Relaxed structures: Ce3AlN

In Ce3AlN, every Al atom was replaced by Cr, Fe, Ga or In. Each began in the structure of Ce3AlN, and the atoms and the lattice relaxed within its symmetry.

Ce3AlN (Pm-3m), spin-polarized, relaxed in AM05 (VASP):
{"group": "Pm-3m", "cell": {"a": 4.785}, "sites": [["Al", "1a", 0, 0, 0], ["Ce", "3c", 0, 0.5, 0.5], ["N", "1b", 0.5, 0.5, 0.5]]}

Ce3AlN (Pm-3m), spin-polarized, relaxed in HSE06 (our DFT code) (doubtful):
{"group": "Pm-3m", "cell": {"a": 5.014}, "sites": [["Al", "1a", 0, 0, 0], ["Ce", "3c", 0, 0.5, 0.5], ["N", "1b", 0.5, 0.5, 0.5]]}

Ce3AlN (Pm-3m), spin-polarized, relaxed in HISS (our DFT code) (doubtful):
{"group": "Pm-3m", "cell": {"a": 5.029}, "sites": [["Al", "1a", 0, 0, 0], ["Ce", "3c", 0, 0.5, 0.5], ["N", "1b", 0.5, 0.5, 0.5]]}

Ce3CrN (Pm-3m), spin-polarized, relaxed in r2SCAN (our DFT code) (doubtful):
{"group": "Pm-3m", "cell": {"a": 4.95}, "sites": [["Ce", "3c", 0, 0.5, 0.5], ["Cr", "1a", 0, 0, 0], ["N", "1b", 0.5, 0.5, 0.5]]}

Ce3FeN (Pm-3m), spin-polarized, not the ground state, unstable to distortion according to a learned potential, relaxed in r2SCAN (our DFT code) (doubtful):
{"group": "Pm-3m", "cell": {"a": 4.874}, "sites": [["Ce", "3c", 0, 0.5, 0.5], ["Fe", "1a", 0, 0, 0], ["N", "1b", 0.5, 0.5, 0.5]]}

Ce3GaN (Pm-3m), spin-polarized, relaxed in AM05 (VASP):
{"group": "Pm-3m", "cell": {"a": 4.76}, "sites": [["Ce", "3c", 0, 0.5, 0.5], ["Ga", "1a", 0, 0, 0], ["N", "1b", 0.5, 0.5, 0.5]]}

Ce3GaN (Pm-3m), spin-polarized, relaxed in r2SCAN (our DFT code) (doubtful):
{"group": "Pm-3m", "cell": {"a": 4.892}, "sites": [["Ce", "3c", 0, 0.5, 0.5], ["Ga", "1a", 0, 0, 0], ["N", "1b", 0.5, 0.5, 0.5]]}

Ce3GaN (Pm-3m), spin-polarized, relaxed in HSE06 (our DFT code) (doubtful):
{"group": "Pm-3m", "cell": {"a": 4.988}, "sites": [["Ce", "3c", 0, 0.5, 0.5], ["Ga", "1a", 0, 0, 0], ["N", "1b", 0.5, 0.5, 0.5]]}

Ce3GaN (Pm-3m), spin-polarized, relaxed in HISS (our DFT code) (doubtful):
{"group": "Pm-3m", "cell": {"a": 5.0}, "sites": [["Ce", "3c", 0, 0.5, 0.5], ["Ga", "1a", 0, 0, 0], ["N", "1b", 0.5, 0.5, 0.5]]}

Ce3InN (Pm-3m), spin-polarized, relaxed in PBEsol (our DFT code):
{"group": "Pm-3m", "cell": {"a": 4.844}, "sites": [["Ce", "3c", 0, 0.5, 0.5], ["In", "1a", 0, 0, 0], ["N", "1b", 0.5, 0.5, 0.5]]}

Ce3InN (Pm-3m), spin-polarized, relaxed in r2SCAN (our DFT code) (doubtful):
{"group": "Pm-3m", "cell": {"a": 4.989}, "sites": [["Ce", "3c", 0, 0.5, 0.5], ["In", "1a", 0, 0, 0], ["N", "1b", 0.5, 0.5, 0.5]]}

Ce3InN (Pm-3m), spin-polarized, relaxed in HSE06 (our DFT code) (doubtful):
{"group": "Pm-3m", "cell": {"a": 5.058}, "sites": [["Ce", "3c", 0, 0.5, 0.5], ["In", "1a", 0, 0, 0], ["N", "1b", 0.5, 0.5, 0.5]]}

Ce3CrN (Pm-3m), held on the lattice of Ce3AlN, spin-polarized, relaxed in PBEsol (our DFT code):
{"group": "Pm-3m", "cell": {"a": 4.789}, "sites": [["Ce", "3c", 0, 0.5, 0.5], ["Cr", "1a", 0, 0, 0], ["N", "1b", 0.5, 0.5, 0.5]]}

Ce3CrN (Pm-3m), held on the lattice of Ce3AlN, spin-polarized, relaxed in r2SCAN (our DFT code) (doubtful):
{"group": "Pm-3m", "cell": {"a": 4.921}, "sites": [["Ce", "3c", 0, 0.5, 0.5], ["Cr", "1a", 0, 0, 0], ["N", "1b", 0.5, 0.5, 0.5]]}
